Crystal record: BaPtSn2Si (I4mm)

This crystal was modelled from BaPtSn3 (I4mm) by replacing 33.3% of the Sn by Si in an ordered pattern.

Our DFT code relaxed the cell in r2SCAN, with our DFT code's soft PAW datasets, plane waves to 500 eV, Gaussian smearing of 0.1 eV. A copy was also relaxed with the hybrid HSE06 (our DFT code), PBEsol (our DFT code) and the machine-learned potential SevenNet-0.

Computing times, on virtual CPUs of a shared AMD EPYC server
Method | k-points | One run
r2SCAN (our DFT code) | 9×9×9 | 83 s on 1 CPU
r2SCAN (GPAW) | 9×9×9 | not given
PBEsol (our DFT code) | 9×9×9 | 51 s on 1 CPU
r2SCAN+SOC (our DFT code) | 9×9×9 | 90 s on 2 CPUs
mBEEF (VASP) | 9×9×9 | not given
HSE06 (our DFT code) | 7×7×7 | 66 s on 4 CPUs
HSE12s (our DFT code) | 7×7×7 | 62 s on 4 CPUs
SevenNet-0 | n/a | under 1 s on 1 CPU
One run is the wall time to compute the 5-atom cell from scratch, at fixed geometry with those k-points, plus any analysis of its bands, orbitals and charges, which differs between methods.

HSE06 tends to make a metal's bands too wide and its moments too large, so a GGA is often nearer to measurement. The density of states is a broadened average over interpolated bands, and can be 20% or more from the value at the Fermi level itself.

data_BaPtSn2Si
_symmetry_space_group_name_H-M 'I4mm'
_symmetry_Int_Tables_number 107
_cell_length_a 4.764
_cell_length_b 4.764
_cell_length_c 10.765
_cell_angle_alpha 90
_cell_angle_beta 90
_cell_angle_gamma 90
loop_
_atom_site_label
_atom_site_fract_x
_atom_site_fract_y
_atom_site_fract_z
Si1 0 0 0.4166
Sn1 0 0.5 0.2587
Ba1 0 0 0.0013
Pt1 0 0 0.6359

Property | r2SCAN | HSE06 | PBEsol | SevenNet-0
Formation energy (eV/atom) | −0.684 | −0.699 | −0.706 | −0.680
Volume per atom (Å³) | 24.43 | 24.16 | 23.77 | 24.87
Bulk modulus (GPa) | n/a | 77 | 77 | 75
Density of states within 0.4 eV of E_F (states/eV per atom) | 0.30 | 0.27 | 0.31 | n/a
Shear modulus (GPa) | n/a | 47 | 41 | 17
Debye temperature from elasticity (K) | n/a | 273 | 256 | 168

It has no band gap in r2SCAN. It has none in HSE06 or HSE12s either.

At 0 K, r2SCAN finds no imaginary vibration at the zone centre. Its r2SCAN energy of mixing from BaPtSn3 and BaPtSi3 in the I4mm structure is +21 meV/atom.